Relaxed structures: TiNi3Si8

In TiNi3Si8, one Ni atom in 12 (site 2 of 2) was replaced by Co or Pd. All runs used one cell of 48 atoms, in which the atoms and the lattice relaxed.

TiNi3Si8 (R-3m), relaxed in PBEsol:
{"group": "R-3m", "cell": {"a": 3.717, "c": 41.394}, "sites": [["Ni", "3a", 0, 0, 0], ["Ni", "6c", 0, 0, 0.2568], ["Si", "6c", 0, 0, 0.0566], ["Si", "6c", 0, 0, 0.2015], ["Si", "6c", 0, 0, 0.3127], ["Si", "6c", 0, 0, 0.4342], ["Ti", "3b", 0, 0, 0.5]]}

TiNi3Si8 (R-3m), relaxed in r2SCAN+rVV10:
{"group": "R-3m", "cell": {"a": 3.718, "c": 41.294}, "sites": [["Ni", "3a", 0, 0, 0], ["Ni", "6c", 0, 0, 0.2572], ["Si", "6c", 0, 0, 0.0564], ["Si", "6c", 0, 0, 0.2019], ["Si", "6c", 0, 0, 0.3129], ["Si", "6c", 0, 0, 0.4339], ["Ti", "3b", 0, 0, 0.5]]}

TiNi3Si8 (R-3m), relaxed in HSE06:
{"group": "R-3m", "cell": {"a": 3.714, "c": 41.277}, "sites": [["Ni", "3a", 0, 0, 0], ["Ni", "6c", 0, 0, 0.2571], ["Si", "6c", 0, 0, 0.0565], ["Si", "6c", 0, 0, 0.2016], ["Si", "6c", 0, 0, 0.3127], ["Si", "6c", 0, 0, 0.434], ["Ti", "3b", 0, 0, 0.5]]}

TiNi3Si8 (R-3m), relaxed in HISS:
{"group": "R-3m", "cell": {"a": 3.696, "c": 40.974}, "sites": [["Ni", "3a", 0, 0, 0], ["Ni", "6c", 0, 0, 0.2572], ["Si", "6c", 0, 0, 0.0565], ["Si", "6c", 0, 0, 0.2017], ["Si", "6c", 0, 0, 0.3129], ["Si", "6c", 0, 0, 0.4338], ["Ti", "3b", 0, 0, 0.5]]}

Co substituting for Ni (site 2 of 2) in TiNi3Si8 (R-3m), 1 in 12, relaxed in r2SCAN:
{"group": "R3m", "cell": {"a": 7.438, "c": 41.37}, "sites": [["Co", "3a", 0, 0, 0.2572], ["Ni", "3a", 0, 0, 0.7429], ["Ni", "3a", 0, 0, 0.9999], ["Ni", "9b", 0.0002, 0.5001, 0.2573], ["Ni", "9b", 0.1667, 0.3334, 0.076], ["Ni", "9b", 0.167, 0.334, 0.3334], ["Si", "3a", 0, 0, 0.0562], ["Si", "3a", 0, 0, 0.2024], ["Si", "3a", 0, 0, 0.3124], ["Si", "3a", 0, 0, 0.4337], ["Si", "3a", 0, 0, 0.5667], ["Si", "3a", 0, 0, 0.6872], ["Si", "3a", 0, 0, 0.7981], ["Si", "3a", 0, 0, 0.9435], ["Si", "9b", 0, 0.5, 0.4336], ["Si", "9b", 0.0001, 0.5, 0.7979], ["Si", "9b", 0.0009, 0.5004, 0.3126], ["Si", "9b", 0.004, 0.502, 0.9434], ["Si", "9b", 0.1669, 0.3339, 0.3896], ["Si", "9b", 0.167, 0.3339, 0.0202], ["Si", "9b", 0.1673, 0.3346, 0.5357], ["Si", "9b", 0.1685, 0.3371, 0.9002], ["Ti", "3a", 0, 0, 0.5002], ["Ti", "9b", 0.0005, 0.5002, 0.4999]]}

Co substituting for Ni (site 2 of 2) in TiNi3Si8 (R-3m), 1 in 12, relaxed in PBEsol:
{"group": "R3m", "cell": {"a": 7.423, "c": 41.365}, "sites": [["Co", "3a", 0, 0, 0.2431], ["Ni", "3a", 0, 0, 0.5001], ["Ni", "3a", 0, 0, 0.7567], ["Ni", "9b", 0, 0.5, 0.757], ["Ni", "9b", 0.0006, 0.5003, 0.4999], ["Ni", "9b", 0.1668, 0.3336, 0.5764], ["Si", "3a", 0, 0, 0.066], ["Si", "3a", 0, 0, 0.1878], ["Si", "3a", 0, 0, 0.2981], ["Si", "3a", 0, 0, 0.4436], ["Si", "3a", 0, 0, 0.5567], ["Si", "3a", 0, 0, 0.7014], ["Si", "3a", 0, 0, 0.8127], ["Si", "3a", 0, 0, 0.9336], ["Si", "9b", 0.0005, 0.5003, 0.4435], ["Si", "9b", 0.0006, 0.5003, 0.813], ["Si", "9b", 0.0014, 0.5007, 0.2981], ["Si", "9b", 0.0038, 0.5019, 0.9335], ["Si", "9b", 0.1667, 0.3333, 0.3994], ["Si", "9b", 0.1667, 0.3334, 0.0349], ["Si", "9b", 0.1671, 0.3342, 0.5208], ["Si", "9b", 0.1686, 0.3373, 0.8901], ["Ti", "3a", 0, 0, 0.9998], ["Ti", "9b", 0.1669, 0.3338, 0.3334]]}

Co substituting for Ni (site 2 of 2) in TiNi3Si8 (R-3m), 1 in 12, relaxed in r2SCAN+rVV10:
{"group": "R3m", "cell": {"a": 7.424, "c": 41.305}, "sites": [["Co", "3a", 0, 0, 0.7428], ["Ni", "3a", 0, 0, 0.0001], ["Ni", "3a", 0, 0, 0.257], ["Ni", "9b", 0, 0.5, 0.2573], ["Ni", "9b", 0.0006, 0.5003, 0.9999], ["Ni", "9b", 0.1668, 0.3336, 0.076], ["Si", "3a", 0, 0, 0.0565], ["Si", "3a", 0, 0, 0.2019], ["Si", "3a", 0, 0, 0.3128], ["Si", "3a", 0, 0, 0.4333], ["Si", "3a", 0, 0, 0.5663], ["Si", "3a", 0, 0, 0.6876], ["Si", "3a", 0, 0, 0.7977], ["Si", "3a", 0, 0, 0.9438], ["Si", "9b", 0.0006, 0.5003, 0.9437], ["Si", "9b", 0.0006, 0.5003, 0.3131], ["Si", "9b", 0.0013, 0.5006, 0.7976], ["Si", "9b", 0.0037, 0.5019, 0.4331], ["Si", "9b", 0.1667, 0.3334, 0.8997], ["Si", "9b", 0.1667, 0.3334, 0.5354], ["Si", "9b", 0.1671, 0.3342, 0.0207], ["Si", "9b", 0.1687, 0.3373, 0.3899], ["Ti", "3a", 0, 0, 0.4998], ["Ti", "9b", 0.1669, 0.3338, 0.8334]]}

Co substituting for Ni (site 2 of 2) in TiNi3Si8 (R-3m), 1 in 12, relaxed in HSE06:
{"group": "R3m", "cell": {"a": 7.414, "c": 41.3}, "sites": [["Co", "3a", 0, 0, 0.7571], ["Ni", "3a", 0, 0, 0.2432], ["Ni", "3a", 0, 0, 0.4999], ["Ni", "9b", 0.0003, 0.5001, 0.7571], ["Ni", "9b", 0.1667, 0.3334, 0.5761], ["Ni", "9b", 0.1671, 0.3341, 0.8334], ["Si", "3a", 0, 0, 0.0666], ["Si", "3a", 0, 0, 0.1874], ["Si", "3a", 0, 0, 0.2983], ["Si", "3a", 0, 0, 0.4434], ["Si", "3a", 0, 0, 0.5562], ["Si", "3a", 0, 0, 0.7021], ["Si", "3a", 0, 0, 0.8123], ["Si", "3a", 0, 0, 0.9338], ["Si", "9b", 0, 0.5, 0.2981], ["Si", "9b", 0.0009, 0.5005, 0.8125], ["Si", "9b", 0.0041, 0.5021, 0.4433], ["Si", "9b", 0.1667, 0.3333, 0.267], ["Si", "9b", 0.167, 0.334, 0.5203], ["Si", "9b", 0.167, 0.334, 0.8897], ["Si", "9b", 0.1673, 0.3347, 0.0355], ["Si", "9b", 0.1687, 0.3373, 0.4001], ["Ti", "3a", 0, 0, 0.0002], ["Ti", "9b", 0.0004, 0.5002, 0.9999]]}

Co substituting for Ni (site 2 of 2) in TiNi3Si8 (R-3m), 1 in 12, relaxed in HISS:
{"group": "R3m", "cell": {"a": 7.38, "c": 41.022}, "sites": [["Co", "3a", 0, 0, 0.7572], ["Ni", "3a", 0, 0, 0.2431], ["Ni", "3a", 0, 0, 0.4999], ["Ni", "9b", 0.0002, 0.5001, 0.7572], ["Ni", "9b", 0.1667, 0.3334, 0.576], ["Ni", "9b", 0.1671, 0.3342, 0.8335], ["Si", "3a", 0, 0, 0.0669], ["Si", "3a", 0, 0, 0.1872], ["Si", "3a", 0, 0, 0.2982], ["Si", "3a", 0, 0, 0.4434], ["Si", "3a", 0, 0, 0.5562], ["Si", "3a", 0, 0, 0.7023], ["Si", "3a", 0, 0, 0.8124], ["Si", "3a", 0, 0, 0.9335], ["Si", "9b", 0.0009, 0.5005, 0.8126], ["Si", "9b", 0.0042, 0.5021, 0.4433], ["Si", "9b", 0.1667, 0.3334, 0.2668], ["Si", "9b", 0.1667, 0.3334, 0.6313], ["Si", "9b", 0.167, 0.334, 0.5201], ["Si", "9b", 0.167, 0.3341, 0.8897], ["Si", "9b", 0.1673, 0.3347, 0.0356], ["Si", "9b", 0.1686, 0.3373, 0.4004], ["Ti", "3a", 0, 0, 0.0002], ["Ti", "9b", 0.1667, 0.3334, 0.3332]]}

Pd substituting for Ni (site 2 of 2) in TiNi3Si8 (R-3m), 1 in 12, relaxed in r2SCAN:
{"group": "R3m", "cell": {"a": 7.473, "c": 41.682}, "sites": [["Ni", "3a", 0, 0, 0.2438], ["Ni", "3a", 0, 0, 0.4999], ["Ni", "9b", 0.0002, 0.5001, 0.2426], ["Ni", "9b", 0.1667, 0.3335, 0.0901], ["Ni", "9b", 0.1685, 0.337, 0.8343], ["Pd", "3a", 0, 0, 0.758], ["Si", "3a", 0, 0, 0.0659], ["Si", "3a", 0, 0, 0.1887], ["Si", "3a", 0, 0, 0.2983], ["Si", "3a", 0, 0, 0.4434], ["Si", "3a", 0, 0, 0.5563], ["Si", "3a", 0, 0, 0.7], ["Si", "3a", 0, 0, 0.8161], ["Si", "3a", 0, 0, 0.9336], ["Si", "9b", 0.0002, 0.5001, 0.9339], ["Si", "9b", 0.0002, 0.5001, 0.2976], ["Si", "9b", 0.0006, 0.5003, 0.1875], ["Si", "9b", 0.0026, 0.5013, 0.7015], ["Si", "9b", 0.0086, 0.5043, 0.0639], ["Si", "9b", 0.1673, 0.3346, 0.1462], ["Si", "9b", 0.1677, 0.3353, 0.8903], ["Si", "9b", 0.1736, 0.3472, 0.7785], ["Ti", "3a", 0, 0, 0.9994], ["Ti", "9b", 0.0009, 0.5004, 0.9992]]}

Pd substituting for Ni (site 2 of 2) in TiNi3Si8 (R-3m), 1 in 12, relaxed in PBEsol:
{"group": "R3m", "cell": {"a": 7.456, "c": 41.702}, "sites": [["Ni", "3a", 0, 0, 0.5001], ["Ni", "3a", 0, 0, 0.756], ["Ni", "9b", 0.0003, 0.5001, 0.2436], ["Ni", "9b", 0.0036, 0.5018, 0.4991], ["Ni", "9b", 0.1667, 0.3334, 0.0903], ["Pd", "3a", 0, 0, 0.2425], ["Si", "3a", 0, 0, 0.0661], ["Si", "3a", 0, 0, 0.1842], ["Si", "3a", 0, 0, 0.3005], ["Si", "3a", 0, 0, 0.4434], ["Si", "3a", 0, 0, 0.5568], ["Si", "3a", 0, 0, 0.7014], ["Si", "3a", 0, 0, 0.8113], ["Si", "3a", 0, 0, 0.9344], ["Si", "9b", 0.0013, 0.5006, 0.1873], ["Si", "9b", 0.0017, 0.5009, 0.4429], ["Si", "9b", 0.0137, 0.5068, 0.5551], ["Si", "9b", 0.1667, 0.3334, 0.3992], ["Si", "9b", 0.1668, 0.3336, 0.0352], ["Si", "9b", 0.167, 0.3339, 0.1457], ["Si", "9b", 0.168, 0.336, 0.6323], ["Si", "9b", 0.1709, 0.3418, 0.2696], ["Ti", "3a", 0, 0, 0.0006], ["Ti", "9b", 0.1672, 0.3344, 0.3341]]}

Pd substituting for Ni (site 2 of 2) in TiNi3Si8 (R-3m), 1 in 12, relaxed in r2SCAN+rVV10:
{"group": "R3m", "cell": {"a": 7.459, "c": 41.603}, "sites": [["Ni", "3a", 0, 0, 0.0001], ["Ni", "3a", 0, 0, 0.2562], ["Ni", "9b", 0.0002, 0.5001, 0.7432], ["Ni", "9b", 0.0037, 0.5018, 0.9991], ["Ni", "9b", 0.1668, 0.3336, 0.5907], ["Pd", "3a", 0, 0, 0.742], ["Si", "3a", 0, 0, 0.0566], ["Si", "3a", 0, 0, 0.2017], ["Si", "3a", 0, 0, 0.3113], ["Si", "3a", 0, 0, 0.4341], ["Si", "3a", 0, 0, 0.5664], ["Si", "3a", 0, 0, 0.6839], ["Si", "3a", 0, 0, 0.8], ["Si", "3a", 0, 0, 0.9437], ["Si", "9b", 0.0013, 0.5006, 0.6871], ["Si", "9b", 0.002, 0.501, 0.9431], ["Si", "9b", 0.0138, 0.5069, 0.0549], ["Si", "9b", 0.1667, 0.3335, 0.8995], ["Si", "9b", 0.1668, 0.3335, 0.5356], ["Si", "9b", 0.167, 0.334, 0.6459], ["Si", "9b", 0.168, 0.336, 0.1319], ["Si", "9b", 0.1709, 0.3419, 0.7694], ["Ti", "3a", 0, 0, 0.5006], ["Ti", "9b", 0.1671, 0.3343, 0.8341]]}

Pd substituting for Ni (site 2 of 2) in TiNi3Si8 (R-3m), 1 in 12, relaxed in HSE06:
{"group": "R3m", "cell": {"a": 7.45, "c": 41.601}, "sites": [["Ni", "3a", 0, 0, 0.0002], ["Ni", "3a", 0, 0, 0.2559], ["Ni", "9b", 0.0002, 0.5001, 0.7435], ["Ni", "9b", 0.004, 0.502, 0.9991], ["Ni", "9b", 0.1668, 0.3336, 0.5906], ["Pd", "3a", 0, 0, 0.742], ["Si", "3a", 0, 0, 0.0568], ["Si", "3a", 0, 0, 0.2014], ["Si", "3a", 0, 0, 0.311], ["Si", "3a", 0, 0, 0.4343], ["Si", "3a", 0, 0, 0.5663], ["Si", "3a", 0, 0, 0.6839], ["Si", "3a", 0, 0, 0.8001], ["Si", "3a", 0, 0, 0.9436], ["Si", "9b", 0.0013, 0.5007, 0.6874], ["Si", "9b", 0.0024, 0.5012, 0.943], ["Si", "9b", 0.0141, 0.507, 0.055], ["Si", "9b", 0.1668, 0.3336, 0.8993], ["Si", "9b", 0.1668, 0.3337, 0.5354], ["Si", "9b", 0.167, 0.3339, 0.6458], ["Si", "9b", 0.168, 0.336, 0.1322], ["Si", "9b", 0.1708, 0.3415, 0.7695], ["Ti", "3a", 0, 0, 0.5006], ["Ti", "9b", 0.167, 0.334, 0.8341]]}

Pd substituting for Ni (site 2 of 2) in TiNi3Si8 (R-3m), 1 in 12, relaxed in HISS:
{"group": "R3m", "cell": {"a": 7.421, "c": 41.233}, "sites": [["Ni", "3a", 0, 0, 0.2441], ["Ni", "3a", 0, 0, 0.4998], ["Ni", "9b", 0.0003, 0.5001, 0.2425], ["Ni", "9b", 0.1668, 0.3335, 0.09], ["Ni", "9b", 0.1689, 0.3377, 0.8343], ["Pd", "3a", 0, 0, 0.7583], ["Si", "3a", 0, 0, 0.066], ["Si", "3a", 0, 0, 0.1889], ["Si", "3a", 0, 0, 0.2987], ["Si", "3a", 0, 0, 0.4431], ["Si", "3a", 0, 0, 0.5564], ["Si", "3a", 0, 0, 0.7], ["Si", "3a", 0, 0, 0.8164], ["Si", "3a", 0, 0, 0.9335], ["Si", "9b", 0.0003, 0.5001, 0.2978], ["Si", "9b", 0.0003, 0.5002, 0.9338], ["Si", "9b", 0.0006, 0.5003, 0.1873], ["Si", "9b", 0.0024, 0.5012, 0.7012], ["Si", "9b", 0.0084, 0.5042, 0.0641], ["Si", "9b", 0.1674, 0.3347, 0.1461], ["Si", "9b", 0.168, 0.3361, 0.8905], ["Si", "9b", 0.1739, 0.3478, 0.7783], ["Ti", "3a", 0, 0, 0.9994], ["Ti", "9b", 0.0006, 0.5003, 0.9992]]}
